Crystal record: PtNiS4 (P2/m)

The starting structure is a calculated one from the Alexandria database (agm003749454).

The geometry is from r2SCAN+D3(BJ) (VASP, 450 eV cutoff) under symmetry constraints. Single-point runs followed with the hybrid HSE06+D3(BJ) (VASP) and LDA (GPAW). Values from rev-vdW-DF2 (VASP) follow a separate relaxation.

Computing times, on virtual CPUs of a shared AMD EPYC server
Method | k-points | One run
r2SCAN+D3(BJ) (VASP) | 7×12×9 | not given
r2SCAN+D3(BJ) (GPAW) | 7×12×9 | 7.9 min on 8 CPUs
rev-vdW-DF2 (VASP) | 7×12×9 | not given
LDA (GPAW) | 7×12×9 | 4.1 min on 8 CPUs
rMS-RPBEl (VASP) | 7×12×9 | not given
HSE06+D3(BJ) (VASP) | 6×12×8 | not given
N12-SX (VASP) | 4×7×5 | not given
PBEsol+DMFT (w2dynamics) | 10×8×6 | not given
One run is the wall time to compute the 6-atom cell from scratch, at fixed geometry with those k-points, plus any analysis of its bands, orbitals and charges, which differs between methods. HSE06+D3(BJ) (VASP) takes its exact exchange from every second k-point along each axis. DMFT's k-points and times are for primitive cells, which can have fewer atoms, and one run covers its bands and all the iterations of its loop.

The properties listed below are for a state with no moment on Ni. The formation energy's elemental references include the S8 molecule. HSE06+D3(BJ) tends to make a metal's bands too wide and its moments too large, so a GGA is often nearer to measurement. The density of states is a broadened average over interpolated bands, and can be 20% or more from the value at the Fermi level itself.

data_PtNiS4
_symmetry_space_group_name_H-M 'P2/m'
_symmetry_Int_Tables_number 10
_cell_length_a 4.935
_cell_length_b 3.455
_cell_length_c 5.976
_cell_angle_alpha 90
_cell_angle_beta 90.17
_cell_angle_gamma 90
loop_
_atom_site_label
_atom_site_fract_x
_atom_site_fract_y
_atom_site_fract_z
S1 0.2492 0 0.6779
S2 0.2337 0.5 0.1547
Ni1 0 0 0
Pt1 0 0.5 0.5

Method | Formation energy (eV/atom) | Volume per atom (Å³) | Density of states at E_F (states/eV per atom)
r2SCAN+D3(BJ) | −0.434 | 16.98 | 0.27
HSE06+D3(BJ) | n/a | n/a | 0.12
rev-vdW-DF2 | −0.426 | 16.57 | 0.38
LDA | n/a | n/a | 0.35

It has no band gap in r2SCAN+D3(BJ), and the states at the Fermi level are mainly S p and Ni d. It has none in HSE06+D3(BJ) either. Dynamical mean-field theory (PBEsol+DMFT in w2dynamics; U = 8.5 eV and J = 0.93 eV on Ni d; a static U of 3 eV on S p) describes the paramagnet at 600 K. Such results depend on U and J, and some true Mott insulators stay metals. The paramagnet is a Fermi liquid. It has a mass enhancement of 1.1 and no large unscreened d moment.